Relaxed structures: Al5P4As

A uniaxial stress strained Al5P4As along [100]. Positive strain is tensile. Indices refer to the conventional cell of the ordered crystal (Imm2). On the cubic axes of the simpler crystal in which P and As aren't told apart, [100] is of the type <110>. The atoms and the rest of the lattice relaxed, so that the only stress is the imposed one.

Al5P4As (Imm2), relaxed in PBEsol (VASP):
{"group": "Imm2", "cell": {"a": 3.9, "b": 19.49, "c": 5.507}, "sites": [["Al", "2b", 0, 0.5, 0.0134], ["Al", "4d", 0, 0.1033, 0.9965], ["Al", "4d", 0, 0.3001, 0.9968], ["As", "2a", 0, 0, 0.2493], ["P", "4d", 0, 0.2015, 0.2499], ["P", "4d", 0, 0.3984, 0.2505]]}

Al5P4As (Imm2), relaxed in r2SCAN (GPAW):
{"group": "Imm2", "cell": {"a": 3.905, "b": 19.52, "c": 5.517}, "sites": [["Al", "2b", 0, 0.5, 0.0125], ["Al", "4d", 0, 0.1031, 0.9966], ["Al", "4d", 0, 0.3, 0.9971], ["As", "2a", 0, 0, 0.2496], ["P", "4d", 0, 0.2013, 0.2498], ["P", "4d", 0, 0.3985, 0.2504]]}

Al5P4As (Imm2), relaxed in WC (SIESTA):
{"group": "Imm2", "cell": {"a": 3.915, "b": 19.565, "c": 5.529}, "sites": [["Al", "2b", 0, 0.5, 0.9868], ["Al", "4d", 0, 0.1033, 0.0035], ["Al", "4d", 0, 0.3001, 0.0032], ["As", "2a", 0, 0, 0.7507], ["P", "4d", 0, 0.2015, 0.7501], ["P", "4d", 0, 0.3984, 0.7495]]}

Al5P4As (Imm2), -1% uniaxial strain along [100], relaxed in PBEsol (VASP):
{"group": "Imm2", "cell": {"a": 3.861, "b": 19.495, "c": 5.535}, "sites": [["Al", "2b", 0, 0.5, 0.9859], ["Al", "4d", 0, 0.1033, 0.0027], ["Al", "4d", 0, 0.3001, 0.0024], ["As", "2a", 0, 0, 0.7515], ["P", "4d", 0, 0.2015, 0.7509], ["P", "4d", 0, 0.3984, 0.7503]]}

Al5P4As (Imm2), -1% uniaxial strain along [100], relaxed in r2SCAN (GPAW):
{"group": "Imm2", "cell": {"a": 3.866, "b": 19.524, "c": 5.543}, "sites": [["Al", "2b", 0, 0.5, 0.0132], ["Al", "4d", 0, 0.1031, 0.9974], ["Al", "4d", 0, 0.3, 0.9978], ["As", "2a", 0, 0, 0.2488], ["P", "4d", 0, 0.2013, 0.2491], ["P", "4d", 0, 0.3985, 0.2497]]}

Al5P4As (Imm2), -1% uniaxial strain along [100], relaxed in WC (SIESTA):
{"group": "Imm2", "cell": {"a": 3.876, "b": 19.57, "c": 5.556}, "sites": [["Al", "2b", 0, 0.5, 0.014], ["Al", "4d", 0, 0.1033, 0.9973], ["Al", "4d", 0, 0.3001, 0.9976], ["As", "2a", 0, 0, 0.2485], ["P", "4d", 0, 0.2015, 0.2491], ["P", "4d", 0, 0.3984, 0.2497]]}

Al5P4As (Imm2), -2% uniaxial strain along [100], relaxed in PBEsol (VASP):
{"group": "Imm2", "cell": {"a": 3.822, "b": 19.501, "c": 5.562}, "sites": [["Al", "2b", 0, 0.5, 0.0149], ["Al", "4d", 0, 0.1033, 0.9981], ["Al", "4d", 0, 0.3001, 0.9984], ["As", "2a", 0, 0, 0.2477], ["P", "4d", 0, 0.2015, 0.2483], ["P", "4d", 0, 0.3984, 0.2489]]}

Al5P4As (Imm2), -2% uniaxial strain along [100], relaxed in r2SCAN (GPAW):
{"group": "Imm2", "cell": {"a": 3.827, "b": 19.528, "c": 5.569}, "sites": [["Al", "2b", 0, 0.5, 0.0139], ["Al", "4d", 0, 0.1031, 0.9982], ["Al", "4d", 0, 0.3, 0.9986], ["As", "2a", 0, 0, 0.248], ["P", "4d", 0, 0.2013, 0.2483], ["P", "4d", 0, 0.3985, 0.2489]]}

Al5P4As (Imm2), -2% uniaxial strain along [100], relaxed in WC (SIESTA):
{"group": "Imm2", "cell": {"a": 3.837, "b": 19.576, "c": 5.582}, "sites": [["Al", "2b", 0, 0.5, 0.9852], ["Al", "4d", 0, 0.1033, 0.0018], ["Al", "4d", 0, 0.3001, 0.0016], ["As", "2a", 0, 0, 0.7523], ["P", "4d", 0, 0.2015, 0.7517], ["P", "4d", 0, 0.3985, 0.7511]]}

Al5P4As (Imm2), -3% uniaxial strain along [100], relaxed in PBEsol (VASP):
{"group": "Imm2", "cell": {"a": 3.783, "b": 19.507, "c": 5.588}, "sites": [["Al", "2b", 0, 0.5, 0.0157], ["Al", "4d", 0, 0.1033, 0.999], ["Al", "4d", 0, 0.3001, 0.9991], ["As", "2a", 0, 0, 0.2469], ["P", "4d", 0, 0.2015, 0.2475], ["P", "4d", 0, 0.3984, 0.2481]]}

Al5P4As (Imm2), -3% uniaxial strain along [100], relaxed in r2SCAN (GPAW):
{"group": "Imm2", "cell": {"a": 3.788, "b": 19.533, "c": 5.594}, "sites": [["Al", "2b", 0, 0.5, 0.0146], ["Al", "4d", 0, 0.1031, 0.999], ["Al", "4d", 0, 0.3, 0.9993], ["As", "2a", 0, 0, 0.2472], ["P", "4d", 0, 0.2013, 0.2476], ["P", "4d", 0, 0.3985, 0.2482]]}

Al5P4As (Imm2), -3% uniaxial strain along [100], relaxed in WC (SIESTA):
{"group": "Imm2", "cell": {"a": 3.797, "b": 19.583, "c": 5.608}, "sites": [["Al", "2b", 0, 0.5, 0.0155], ["Al", "4d", 0, 0.1033, 0.999], ["Al", "4d", 0, 0.3001, 0.9992], ["As", "2a", 0, 0, 0.2469], ["P", "4d", 0, 0.2015, 0.2475], ["P", "4d", 0, 0.3985, 0.2481]]}

Al5P4As (Imm2), -3% uniaxial strain along [100], other dimensions held, relaxed in PBEsol (VASP):
{"group": "Imm2", "cell": {"a": 3.783, "b": 19.49, "c": 5.507}, "sites": [["Al", "2b", 0, 0.5, 0.0159], ["Al", "4d", 0, 0.1033, 0.9991], ["Al", "4d", 0, 0.3001, 0.9991], ["As", "2a", 0, 0, 0.2466], ["P", "4d", 0, 0.2015, 0.2475], ["P", "4d", 0, 0.3985, 0.248]]}

Al5P4As (Imm2), -3% uniaxial strain along [100], other dimensions held, relaxed in r2SCAN (GPAW):
{"group": "Imm2", "cell": {"a": 3.788, "b": 19.52, "c": 5.517}, "sites": [["Al", "2b", 0, 0.5, 0.0149], ["Al", "4d", 0, 0.1031, 0.999], ["Al", "4d", 0, 0.3, 0.9993], ["As", "2a", 0, 0, 0.247], ["P", "4d", 0, 0.2013, 0.2476], ["P", "4d", 0, 0.3985, 0.2481]]}

Al5P4As (Imm2), -3% uniaxial strain along [100], other dimensions held, relaxed in WC (SIESTA):
{"group": "Imm2", "cell": {"a": 3.797, "b": 19.565, "c": 5.529}, "sites": [["Al", "2b", 0, 0.5, 0.0158], ["Al", "4d", 0, 0.1033, 0.9991], ["Al", "4d", 0, 0.3001, 0.9992], ["As", "2a", 0, 0, 0.2466], ["P", "4d", 0, 0.2015, 0.2475], ["P", "4d", 0, 0.3985, 0.248]]}
